Orthorhombic Ta8Si7Ge from first principles

Ta8Si7Ge was modelled from Ti8Si7Ge (Pm; itself made from TiSi by substitution) by replacing Ti by Ta.

The geometry is from PBEsol (VASP, 500 eV cutoff) under symmetry constraints. Values from the machine-learned potential PET-OMat-S and LAK (VASP) follow a separate relaxation.

Computing times, on virtual CPUs of a shared server
Method | k-points | One run
PBEsol (VASP) | 4×8×4 | 2.5 min on 4 CPUs
LAK (VASP) | 4×8×4 | 2.1 min on 8 CPUs
PET-OMat-S | n/a | under 1 s on 1 CPU
One run is the wall time to compute the 16-atom cell from scratch, at fixed geometry with those k-points, plus any analysis of its bands, orbitals and charges, which differs between methods.

A machine-learned potential finds that this structure, once disturbed, distorts and gains at least 67 meV per atom. The density of states is a broadened average over interpolated bands, and can be 20% or more from the value at the Fermi level itself.

Property | PBEsol | PET-OMat-S | LAK
Formation energy (eV/atom) | −0.283 | −0.201 | n/a
Volume per atom (Å³) | 15.55 | 16.16 | 16.13
Bulk modulus (GPa) | n/a | 167 | n/a
Density of states within 0.4 eV of E_F (states/eV per atom) | 0.42 | n/a | 0.36

It has no band gap in PBEsol, and the states at the Fermi level are mainly Ta d.

At 0 K, PET-OMat-S finds it unstable, with imaginary vibration at the zone centre (down to 31i cm⁻¹).

The crystal is orthorhombic (Cmmm). Its primitive cell in POSCAR format:
Ta8Si7Ge
1.0
8.8248 0 -0.8705
0 3.5324 0
-3.1485 0 8.2898
Si Ta Ge
7 8 1
Direct
0.6504 0 0.9004
0.3728 0 0.1228
0.1504 0.5 0.9004
0.3991 0.5 0.6516
0.1504 0 0.4004
0.9279 0 0.6779
0.9016 0.5 0.1491
0.2763 0 0.7745
0.5287 0.5 0.0296
0.2796 0.5 0.2787
0.0245 0 0.0263
0.7789 0 0.2718
0.0211 0.5 0.5221
0.7721 0.5 0.7711
0.5218 0 0.5289
0.6504 0.5 0.4004